Crystal record: Y10FeIn3 (P63/mmc)

The starting structure is that of Y10RuCd3 (P63/mmc), with Ru replaced by Fe, and Cd replaced by In.

Method
VASP relaxed the atoms and the lattice in PBE, with PBE PAW potentials (Fe_pv, Y_sv, In_d), a 520 eV cutoff, Gaussian smearing of 0.1 eV and 3×3×3 k-points along the computed cell's own vectors. The spins are collinear and spin–orbit coupling is left out, so no moment has an orbital part. An atom's moment is the part within a sphere round it, so the atoms' moments needn't add up to the cell's.

Computing times, on virtual CPUs of a shared Intel Xeon server
Method | k-points | Work | Runs | Total CPU time
PBE (VASP) | 3×3×3 | 1 cell of 28 atoms, relaxed | 3 | 7.7 h
A total includes any relaxation, mostly from another method's geometry, and further runs for band edges, spin states, other properties or references, whose cells and meshes can differ.

The PBE formation energy is against the pure elements, each relaxed by the same method, and has no fitted corrections. In a test on known compounds, such values lay typically 0.05 eV per atom from measured enthalpies, and over 0.18 in one case of ten. It doesn't show whether the crystal is stable against other compounds.

Results
Net spin moment of the 28-atom cell: PBE gives 0.00 μB
Formation energy: PBE gives −0.286 eV/atom
Volume: PBE gives 28.45 Å³ per atom

In PBE the state given has no atom with a moment of 0.1 μB or more, and no gap or one of under 0.1 eV. Its spins started with sizes of 3 μB on Fe. The crystal was first relaxed from a start with parallel spins, and one other pattern of signs was then tried at that geometry. That ended with much the same moments as the first. An order that wasn't tried may lie lower. The relaxation kept the symmetry of the atoms and their starting spins. Any distortions of under 0.02 Å were then averaged out.

Structure
The crystal is hexagonal (P63/mmc). Its 28-atom cell in POSCAR format:
Y10FeIn3
1.0
9.7439 0 0
-4.8719 8.4384 0
0 0 9.6897
Fe Y In
2 20 6
Direct
0.6667 0.3333 0.75
0.3333 0.6667 0.25
0 0 0
0 0 0.5
0.7879 0.5757 0.9355
0.4243 0.2121 0.9355
0.7879 0.2121 0.9355
0.2121 0.4243 0.0645
0.5757 0.7879 0.0645
0.2121 0.7879 0.0645
0.2121 0.4243 0.4355
0.5757 0.7879 0.4355
0.2121 0.7879 0.4355
0.7879 0.5757 0.5645
0.4243 0.2121 0.5645
0.7879 0.2121 0.5645
0.4593 0.9187 0.75
0.0813 0.5407 0.75
0.4593 0.5407 0.75
0.5407 0.0813 0.25
0.9187 0.4593 0.25
0.5407 0.4593 0.25
0.1173 0.2345 0.75
0.7655 0.8827 0.75
0.1173 0.8827 0.75
0.8827 0.7655 0.25
0.2345 0.1173 0.25
0.8827 0.1173 0.25

Spin moments in μB, in the same order of atoms:
PBE: 0.00 0.00 0.00 0.00 0.00 0.00 0.00 0.00 0.00 0.00 0.00 0.00 0.00 0.00 0.00 0.00 0.00 0.00 0.00 0.00 0.00 0.00 0.00 0.00 0.00 0.00 0.00 0.00